Sr3SbCl3 (Pm-3m)

Sr3SbCl3 was modelled from Ca3PF3 (Pm-3m; itself made from Mg3NF3 by substitution) by replacing F by Cl, then replacing Ca by Sr, then replacing P by Sb.

We optimised the atoms and lattice with plane-wave PBEsol in Quantum ESPRESSO, keeping the symmetry. We then ran G0W0@PBE (VASP) and the hybrid HSE03 (VASP) on the result. For comparison we relaxed it with the machine-learned potential PET-OMat-S+D3(BJ).

Computing times, on virtual CPUs of a shared server
Method | k-points | One run
PBEsol (Quantum ESPRESSO) | 4×4×4 | 2.1 min on 1 CPU
HSE03 (VASP) | 2×2×2 | not given
G0W0@PBE (VASP) | 2×2×2 | not given
PET-OMat-S+D3(BJ) | n/a | under 1 s on 1 CPU
One run is the wall time to compute the 7-atom cell from scratch, at fixed geometry with those k-points, plus any analysis of its bands, orbitals and charges, which differs between methods.

The G0W0@PBE gap is rough, as its k-mesh is coarse.

The crystal is cubic (Pm-3m). Its primitive cell in POSCAR format:
Sr3SbCl3
1.0
6.2089 0 0
0 6.2089 0
0 0 6.2089
Cl Sb Sr
3 1 3
Direct
0 0.5 0
0 0 0.5
0.5 0 0
0.5 0.5 0.5
0.5 0 0.5
0.5 0.5 0
0 0.5 0.5

Sr has 4 Cl at 3.10 and 2 Sb at 3.10 Å.

Band gap (eV): PBEsol gives 1.53, G0W0@PBE gives 2.88, HSE03 gives 2.15
Formation energy (eV/atom): PBEsol gives −1.969, PET-OMat-S+D3(BJ) gives −2.106
Volume per atom (Å³): PBEsol gives 34.19, PET-OMat-S+D3(BJ) gives 34.76
Mean static permittivity: PBEsol gives 16.0
Bulk modulus (GPa): PBEsol gives 30, PET-OMat-S+D3(BJ) gives 29
Harmonic-mean electron mass (m_e): PBEsol gives 0.408
Harmonic-mean hole mass (m_e): PBEsol gives 0.33
Long-wavelength refractive index: PBEsol gives 2.13

In PBEsol the gap is direct; the valence edge is mainly Sb p; the conduction edge is mainly Sr d.

At 0 K, PBEsol finds no imaginary vibration at the zone centre.